Relaxed structures: ZrTiO4

The outermost plane of O on both faces of a (001) film of ZrTiO4 was replaced by S or Se. The film has 18 atoms in its cell. They relaxed, at the in-plane lattice that an earlier step gave it.

A (001) film of ZrTiO4, about 8 Å thick ({001} on the underlying tetragonal axes), relaxed in PBE (VASP):
18
Lattice="5.5191 0 0 0 5.5347 0 0 0 19.1705" pbc="T T F"
O 3.645 0.523 6.486
O 0.664 3.47 6.494
Zr 2.004 2.112 7.006
Ti 4.831 4.871 7.118
O 3.535 3.412 7.485
O 0.762 0.571 7.555
O 1.925 2.133 9.08
O 4.776 4.99 9.097
Ti 0.641 0.711 9.585
Zr 3.401 3.506 9.585
O 4.876 2.133 10.09
O 2.026 4.99 10.074
O 0.52 0.571 11.615
O 3.266 3.412 11.686
Ti 1.97 4.871 12.053
Zr 4.797 2.112 12.165
O 3.157 0.523 12.684
O 0.618 3.47 12.676

A (001) film of ZrTiO4, about 8 Å thick ({001} on the underlying tetragonal axes), with S for the outermost O, relaxed in PBE (VASP):
18
Lattice="5.5191 0 0 0 5.5347 0 0 0 19.1919" pbc="T T F"
S 3.526 0.598 5.686
S 0.565 3.554 5.686
Zr 2.02 2.054 6.969
Ti 4.809 4.85 7.067
O 3.446 3.481 7.489
O 0.634 0.641 7.555
O 1.972 2.04 9.079
O 4.821 4.898 9.101
Ti 0.641 0.676 9.596
Zr 3.401 3.474 9.596
O 4.83 2.04 10.113
O 1.981 4.898 10.091
O 0.649 0.641 11.637
O 3.356 3.481 11.703
Ti 1.993 4.85 12.125
Zr 4.782 2.054 12.223
S 3.275 0.598 13.505
S 0.717 3.554 13.506

A (001) film of ZrTiO4, about 8 Å thick ({001} on the underlying tetragonal axes), with Se for the outermost O, relaxed in PBE (VASP):
18
Lattice="5.5191 0 0 0 5.5347 0 0 0 19.1919" pbc="T T F"
Se 3.541 0.596 5.481
Se 0.578 3.548 5.479
Zr 2.03 2.05 6.972
Ti 4.82 4.846 7.06
O 0.65 0.63 7.55
O 3.46 3.476 7.484
O 1.968 2.051 9.084
O 4.817 4.911 9.102
Ti 0.641 0.681 9.596
Zr 3.401 3.484 9.596
O 4.833 2.051 10.108
O 1.985 4.911 10.09
O 0.632 0.63 11.642
O 3.342 3.476 11.708
Ti 1.982 4.846 12.132
Zr 4.771 2.05 12.22
Se 3.26 0.596 13.711
Se 0.705 3.548 13.713
